Relaxed structures: Ni3InAl2

Films of Ni3InAl2 with (110) faces were cut to different thicknesses. Each has the bulk's composition, and bare surfaces. Indices refer to the conventional cell of the ordered crystal (P4/mmm). The in-plane lattice was held at the bulk's, and all atoms relaxed.

Ni3InAl2 (P4/mmm), relaxed in PBEsol:
{"group": "P4/mmm", "cell": {"a": 2.923, "c": 8.979}, "sites": [["Al", "2h", 0.5, 0.5, 0.1562], ["In", "1d", 0.5, 0.5, 0.5], ["Ni", "1a", 0, 0, 0], ["Ni", "2g", 0, 0, 0.3024]]}

The (110) surface of Ni3InAl2 (P4/mmm), 4.1 Å film, relaxed in r2SCAN:
12
Lattice="9.0138 0 0 0 4.1379 0 0 0 15.0672" pbc="T T F"
In 4.507 0 6.314
Al 1.401 0 6.458
Al 7.613 0 6.458
Ni 0 2.069 6.602
Ni 2.749 2.069 6.639
Ni 6.265 2.069 6.639
Ni 2.749 0 8.429
Ni 6.265 0 8.429
Ni 0 0 8.465
Al 1.401 2.069 8.609
Al 7.613 2.069 8.609
In 4.507 2.069 8.754

The (110) surface of Ni3InAl2 (P4/mmm), 4.1 Å film, relaxed in PBEsol:
12
Lattice="8.9792 0 0 0 4.1342 0 0 0 15.0672" pbc="T T F"
In 4.49 0 6.318
Al 1.394 0 6.424
Al 7.585 0 6.424
Ni 0 2.067 6.618
Ni 2.732 2.067 6.662
Ni 6.248 2.067 6.662
Ni 0 0 8.449
Ni 2.732 0 8.405
Ni 6.248 0 8.405
Al 1.394 2.067 8.643
Al 7.585 2.067 8.643
In 4.49 2.067 8.749

The (110) surface of Ni3InAl2 (P4/mmm), 6.2 Å film, relaxed in r2SCAN:
18
Lattice="9.0138 0 0 0 4.1379 0 0 0 17.1344" pbc="T T F"
In 4.507 0 6.227
Al 1.411 0 6.468
Al 7.602 0 6.468
Ni 0 2.069 6.634
Ni 2.739 2.069 6.637
Ni 6.275 2.069 6.637
Ni 0 0 8.567
Ni 2.755 0 8.567
Ni 6.259 0 8.567
Al 1.403 2.069 8.567
In 4.507 2.069 8.567
Al 7.611 2.069 8.567
Ni 0 2.069 10.5
Ni 2.739 2.069 10.497
Ni 6.275 2.069 10.497
Al 1.411 0 10.666
Al 7.602 0 10.666
In 4.507 0 10.907

The (110) surface of Ni3InAl2 (P4/mmm), 6.2 Å film, relaxed in PBEsol:
18
Lattice="8.9792 0 0 0 4.1342 0 0 0 17.1344" pbc="T T F"
In 4.49 0 6.238
Al 1.412 0 6.463
Al 7.567 0 6.463
Ni 0 2.067 6.631
Ni 2.736 2.067 6.637
Ni 6.244 2.067 6.637
Ni 0 0 8.567
Ni 2.749 0 8.567
Ni 6.231 0 8.567
Al 1.4 2.067 8.567
In 4.49 2.067 8.567
Al 7.579 2.067 8.567
Ni 0 2.067 10.503
Ni 2.736 2.067 10.497
Ni 6.244 2.067 10.497
Al 1.412 0 10.672
Al 7.567 0 10.672
In 4.49 0 10.897

The (110) surface of Ni3InAl2 (P4/mmm), 8.3 Å film, relaxed in r2SCAN:
24
Lattice="9.0138 0 0 0 4.1379 0 0 0 19.2017" pbc="T T F"
In 4.507 0 6.195
Al 1.416 0 6.49
Al 7.598 0 6.49
Ni 0 2.069 6.641
Ni 2.732 2.069 6.625
Ni 6.282 2.069 6.625
In 4.507 2.069 8.511
Ni 0 0 8.614
Ni 2.753 0 8.61
Ni 6.26 0 8.61
Al 1.415 2.069 8.574
Al 7.599 2.069 8.574
Al 1.415 0 10.627
Al 7.599 0 10.627
Ni 0 2.069 10.587
Ni 2.753 2.069 10.592
Ni 6.26 2.069 10.592
In 4.507 0 10.691
Ni 0 0 12.56
Ni 2.732 0 12.576
Ni 6.282 0 12.576
Al 1.416 2.069 12.711
Al 7.598 2.069 12.711
In 4.507 2.069 13.006

The (110) surface of Ni3InAl2 (P4/mmm), 8.3 Å film, relaxed in PBEsol:
24
Lattice="8.9792 0 0 0 4.1342 0 0 0 19.2017" pbc="T T F"
In 4.49 0 6.212
Al 1.414 0 6.481
Al 7.565 0 6.481
Ni 0 2.067 6.641
Ni 2.727 2.067 6.628
Ni 6.252 2.067 6.628
In 4.49 2.067 8.518
Ni 0 0 8.608
Ni 2.748 0 8.605
Ni 6.231 0 8.605
Al 1.412 2.067 8.579
Al 7.567 2.067 8.579
Al 1.412 0 10.623
Al 7.567 0 10.623
Ni 0 2.067 10.593
Ni 2.748 2.067 10.597
Ni 6.231 2.067 10.597
In 4.49 0 10.684
Ni 0 0 12.561
Ni 2.727 0 12.574
Ni 6.252 0 12.574
Al 1.414 2.067 12.721
Al 7.565 2.067 12.721
In 4.49 2.067 12.99
